PtPd4CoGe3 (Pm)

This crystal was built from PtPd4NiSi3 (Pm; itself made from Pd2Si by substitution) by replacing Ni by Co, then replacing Si by Ge.

How was it computed?
VASP relaxed the cell in PBEsol, with PBE PAW potentials (Co, Ge_d, Pd, Pt), a 500 eV cutoff, Gaussian smearing of 0.1 eV. A copy was also relaxed with the machine-learned potential PET-OMat-S.

Computing times, on virtual CPUs of a shared server
Method | k-points | One run
PBEsol (VASP) | 5×9×5 | 2.8 min on 8 CPUs
PET-OMat-S | n/a | under 1 s on 1 CPU
One run is the wall time to compute the 9-atom cell from scratch, at fixed geometry with those k-points, plus any analysis of its bands, orbitals and charges, which differs between methods.

The density of states is a broadened average over interpolated bands, and can be 20% or more from the value at the Fermi level itself. The spins were started parallel, and another order may lie lower.

What does the calculation predict?
Property | Method and value
Formation energy (eV/atom) | PBEsol gives −0.395, PET-OMat-S gives −0.359
Spin moment per atom (μB) | PBEsol gives 0.14
Volume per atom (Å³) | PBEsol gives 14.28, PET-OMat-S gives 14.93
Bulk modulus (GPa) | PET-OMat-S gives 148
Density of states within 0.4 eV of E_F (states/eV per atom) | PBEsol gives 0.50

It has no band gap in PBEsol.

What is known of its stability?
At 0 K, PET-OMat-S finds a vibration that is very soft or unstable.

Where are the atoms?
The crystal is monoclinic (Pm). Its primitive cell in POSCAR format:
PtPd4CoGe3
1.0
6.88 0 0.0298
0 3.1 0
-3.5565 0 6.0096
Ge Co Pd Pt
3 1 4 1
Direct
0.667 0 0.3289
0.332 0 0.6664
0.0016 0.5 0.9988
0.0006 0.5 0.3787
0.2772 0 0.2893
0.9965 0 0.7009
0.726 0 0.0082
0.6199 0.5 0.6243
0.3791 0.5 0.0045